Relaxed structures: HfZr3N4

A uniaxial stress strained HfZr3N4 along [100]. Positive strain is tensile. Indices refer to the conventional cell of the ordered crystal (P-1). On the cubic axes of the simpler crystal in which Zr and Hf aren't told apart, [100] is of the type <110>. The atoms and the rest of the lattice relaxed, so that the only stress is the imposed one.

HfZr3N4 (C2/m), -2.4% uniaxial strain along [100], relaxed in PBEsol:
{"group": "P-1", "cell": {"a": 3.127, "b": 7.19, "c": 8.58, "alpha": 89.98, "beta": 79.54, "gamma": 77.45}, "sites": [["Hf", "2i", 0.3755, 0.0624, 0.1872], ["N", "1a", 0, 0, 0], ["N", "1g", 0, 0.5, 0.5], ["N", "2i", 0.2467, 0.8759, 0.6305], ["N", "2i", 0.2524, 0.3694, 0.1257], ["N", "2i", 0.4974, 0.7553, 0.2497], ["Zr", "2i", 0.1255, 0.1878, 0.5608], ["Zr", "2i", 0.1264, 0.684, 0.0637], ["Zr", "2i", 0.3759, 0.56, 0.6878]]}

HfZr3N4 (C2/m), -1.2% uniaxial strain along [100], relaxed in PBEsol:
{"group": "P-1", "cell": {"a": 3.166, "b": 7.186, "c": 8.54, "alpha": 90.05, "beta": 100.63, "gamma": 102.7}, "sites": [["Hf", "2i", 0.3755, 0.9376, 0.8127], ["N", "1a", 0, 0, 0], ["N", "1g", 0, 0.5, 0.5], ["N", "2i", 0.2467, 0.1241, 0.3694], ["N", "2i", 0.2524, 0.6305, 0.8743], ["N", "2i", 0.4974, 0.2448, 0.7503], ["Zr", "2i", 0.1255, 0.8122, 0.4391], ["Zr", "2i", 0.1263, 0.3159, 0.9363], ["Zr", "2i", 0.3758, 0.44, 0.3122]]}

HfZr3N4 (C2/m), +1.2% uniaxial strain along [100], relaxed in PBEsol:
{"group": "P-1", "cell": {"a": 3.243, "b": 7.175, "c": 8.461, "alpha": 90.13, "beta": 101.0, "gamma": 102.99}, "sites": [["Hf", "2i", 0.3753, 0.9374, 0.8125], ["N", "1a", 0, 0, 0], ["N", "1g", 0, 0.5, 0.5], ["N", "2i", 0.2468, 0.124, 0.3695], ["N", "2i", 0.2524, 0.6303, 0.8743], ["N", "2i", 0.4974, 0.2448, 0.7503], ["Zr", "2i", 0.1252, 0.8121, 0.4389], ["Zr", "2i", 0.1262, 0.3157, 0.9363], ["Zr", "2i", 0.3757, 0.4398, 0.3122]]}

HfZr3N4 (C2/m), +2.4% uniaxial strain along [100], relaxed in PBEsol:
{"group": "P-1", "cell": {"a": 3.281, "b": 7.168, "c": 8.425, "alpha": 90.15, "beta": 101.18, "gamma": 103.16}, "sites": [["Hf", "2i", 0.3752, 0.9373, 0.8124], ["N", "1a", 0, 0, 0], ["N", "1g", 0, 0.5, 0.5], ["N", "2i", 0.2468, 0.1239, 0.3696], ["N", "2i", 0.2523, 0.6301, 0.8744], ["N", "2i", 0.4975, 0.2449, 0.7503], ["Zr", "2i", 0.1251, 0.812, 0.4387], ["Zr", "2i", 0.1261, 0.3155, 0.9364], ["Zr", "2i", 0.3756, 0.4397, 0.3122]]}

HfZr3N4 (C2/m), +2.4% uniaxial strain along [100], other dimensions held, relaxed in PBEsol:
{"group": "P-1", "cell": {"a": 3.281, "b": 7.19, "c": 8.508, "alpha": 89.98, "beta": 78.94, "gamma": 76.86}, "sites": [["Hf", "2i", 0.3753, 0.0627, 0.1877], ["N", "1a", 0, 0, 0], ["N", "1g", 0, 0.5, 0.5], ["N", "2i", 0.2466, 0.8761, 0.6306], ["N", "2i", 0.2523, 0.3698, 0.1256], ["N", "2i", 0.4975, 0.7552, 0.2496], ["Zr", "2i", 0.1251, 0.188, 0.5613], ["Zr", "2i", 0.1262, 0.6844, 0.0636], ["Zr", "2i", 0.3756, 0.5603, 0.6878]]}
